CdMgZn2Se2S2 (Cmm2)

This crystal was built from CdZn3Se4 (P-43m) by replacing 33.3% of the Zn by Mg in an ordered pattern, then making a 1 + 1 superlattice of Se and S (001) planes.

We optimised the atoms and lattice with plane-wave PBE in VASP, keeping the symmetry. We then ran the hybrid PBE0 (VASP) and GLLB-SC (GPAW) on the result. For comparison we relaxed it with the machine-learned potential PET-MAD-S 1.6.

Computing times, on virtual CPUs of a shared server
Method | k-points | One run
PBE (VASP) | 4×4×4 | not given
GLLB-SC (GPAW) | 4×4×4 | 55 s on 2 CPUs
PBE0 (VASP) | 3×3×3 | not given
PET-MAD-S 1.6 | n/a | under 1 s on 1 CPU
One run is the wall time to compute the 8-atom cell from scratch, at fixed geometry with those k-points, plus any analysis of its bands, orbitals and charges, which differs between methods.

The formation energy's elemental references include the S8 molecule.

The crystal is orthorhombic (Cmm2). Its primitive cell in POSCAR format:
CdMgZn2Se2S2
1.0
5.7439 0.03 0
0.03 5.7439 0
0 0 5.8246
Mg Zn S Se Cd
1 2 2 2 1
Direct
0.5 0.5 0.018
0.5 0 0.4886
0 0.5 0.4886
0.7448 0.7448 0.2668
0.2552 0.2552 0.2668
0.7424 0.2576 0.7308
0.2576 0.7424 0.7308
0 0 0.0096

Mg has 2 S at 2.47 and 2 Se at 2.58 Å; Zn has 2 S at 2.40 and 2 Se at 2.48 Å; Cd has 2 S at 2.57 and 2 Se at 2.64 Å.

Property | Method and value
Band gap (eV) | PBE gives 1.43, PBE0 gives 3.14, GLLB-SC gives 2.73
Formation energy (eV/atom) | PBE gives −0.847, PET-MAD-S 1.6 gives −1.044
Volume per atom (Å³) | PBE gives 24.02, PET-MAD-S 1.6 gives 23.30
Bulk modulus (GPa) | PET-MAD-S 1.6 gives 60
Harmonic-mean electron mass (m_e) | PBE gives 0.144, GLLB-SC gives 0.181
Harmonic-mean hole mass (m_e) | PBE gives 0.36, GLLB-SC gives 0.46

In PBE the gap is direct; the valence edge is mainly Se p and S p.

At 0 K, PET-MAD-S 1.6 finds no imaginary vibration in a supercell of 64 atoms.